CdZnGeO4 (Pmma)

This crystal was modelled from CdZnSnO4 (Pmc21; itself made from Cd2SnO4 by substitution) by replacing Sn by Ge.

The geometry is from PBEsol (VASP, 520 eV cutoff) under symmetry constraints. Single-point runs followed with the hybrid HSE06@PBE (GPAW). Values from the machine-learned potential MACE-MPA-0+D3(BJ) follow a separate relaxation.

Computing times, on virtual CPUs of a shared server
Method | k-points | One run
PBEsol (VASP) | 4×8×3 | not given
HSE06@PBE (GPAW) | 3×5×2 | 6.3 min on 4 CPUs
MACE-MPA-0+D3(BJ) | n/a | under 1 s on 1 CPU
One run is the wall time to compute the 14-atom cell from scratch, at fixed geometry with those k-points, plus any analysis of its bands, orbitals and charges, which differs between methods.

Property | Method and value
Band gap (eV) | PBEsol gives 0.70, HSE06@PBE gives 2.37
Formation energy (eV/atom) | PBEsol gives −1.454, MACE-MPA-0+D3(BJ) gives −1.555
Volume per atom (Å³) | PBEsol gives 11.75, MACE-MPA-0+D3(BJ) gives 11.99
Bulk modulus (GPa) | MACE-MPA-0+D3(BJ) gives 148
Harmonic-mean electron mass (m_e) | PBEsol gives 0.172

In PBEsol the gap is indirect; the valence edge is mainly O p.

At 0 K, MACE-MPA-0+D3(BJ) finds no imaginary vibration in a supercell of 28 atoms.

The crystal is orthorhombic (Pmma). Its primitive cell in fractional coordinates:
a, b, c = 6.042, 3.111, 8.753 Å; α, β, γ = 90°, 90°, 90°
O 0.4643 0 0.9865
O 0.4643 0 0.5649
O 0.9643 0 0.0135
O 0.9643 0 0.4351
O 0.7495 0.5 0.2327
O 0.179 0.5 0.2327
O 0.679 0.5 0.7673
O 0.2495 0.5 0.7673
Zn 0.4643 0.5 0.1121
Zn 0.9643 0.5 0.8879
Cd 0.7143 0.5 0.5
Cd 0.2143 0.5 0.5
Ge 0.4643 0 0.7833
Ge 0.9643 0 0.2167

Zn has 4 O at 1.91 to 2.02 Å; Cd has 6 O at 2.24 to 2.35 Å; Ge has 6 O at 1.78 to 2.03 Å.